Relaxed structures: PtPdSi

Films of PtPdSi with (100) faces were cut to different thicknesses. Each has the bulk's composition, and bare surfaces. Indices refer to the conventional cell of the ordered crystal (I-4m2). On the cubic axes of the simpler crystal in which Pd and Pt aren't told apart, (100) is of the type {110}. The in-plane lattice was held at the bulk's, and all atoms relaxed.

PtPdSi (I-4m2), relaxed in PBE (VASP):
{"group": "I-4m2", "cell": {"a": 4.084, "c": 5.649}, "sites": [["Pd", "2c", 0, 0.5, 0.25], ["Pt", "2d", 0, 0.5, 0.75], ["Si", "2a", 0, 0, 0]]}

The (100) surface of PtPdSi (I-4m2), 4.1 Å film, relaxed in PBE (VASP):
6
Lattice="4.0839 0 0 0 5.6485 0 0 0 15.0413" pbc="T T F"
Pd 0 1.421 6.432
Si 2.042 2.88 6.562
Pt 0 4.171 6.634
Pt 2.042 1.347 8.407
Si 0 0.056 8.479
Pd 2.042 4.245 8.61

The (100) surface of PtPdSi (I-4m2), 6.1 Å film, relaxed in PBE (VASP):
9
Lattice="4.0839 0 0 0 5.6485 0 0 0 17.0827" pbc="T T F"
Pd 0 1.403 6.548
Si 2.042 2.861 6.536
Pt 0 4.146 6.63
Si 0 0.025 8.541
Pt 2.042 1.44 8.541
Pd 2.042 4.311 8.541
Pd 0 1.403 10.535
Si 2.042 2.861 10.546
Pt 0 4.146 10.453

The (100) surface of PtPdSi (I-4m2), 8.2 Å film, relaxed in PBE (VASP):
12
Lattice="4.0839 0 0 0 5.6485 0 0 0 19.124" pbc="T T F"
Pd 0 1.408 6.529
Si 2.042 2.855 6.523
Pt 0 4.149 6.636
Si 0 0.016 8.52
Pt 2.042 1.425 8.538
Pd 2.042 4.269 8.606
Pd 0 1.444 10.518
Si 2.042 2.84 10.604
Pt 0 4.249 10.586
Pt 2.042 1.325 12.488
Si 0 0.031 12.601
Pd 2.042 4.232 12.595

The (100) surface of PtPdSi (I-4m2), 10.2 Å film, relaxed in PBE (VASP):
15
Lattice="4.0839 0 0 0 5.6485 0 0 0 21.1654" pbc="T T F"
Pd 0 1.405 6.54
Si 2.042 2.85 6.511
Pt 0 4.144 6.635
Si 0 0.016 8.514
Pt 2.042 1.426 8.548
Pd 2.042 4.269 8.588
Pd 0 1.412 10.583
Si 2.042 2.835 10.583
Pt 0 4.249 10.583
Pt 2.042 1.426 12.618
Pd 2.042 4.269 12.578
Si 0 0.016 12.651
Pt 0 4.144 14.531
Pd 0 1.405 14.626
Si 2.042 2.85 14.654
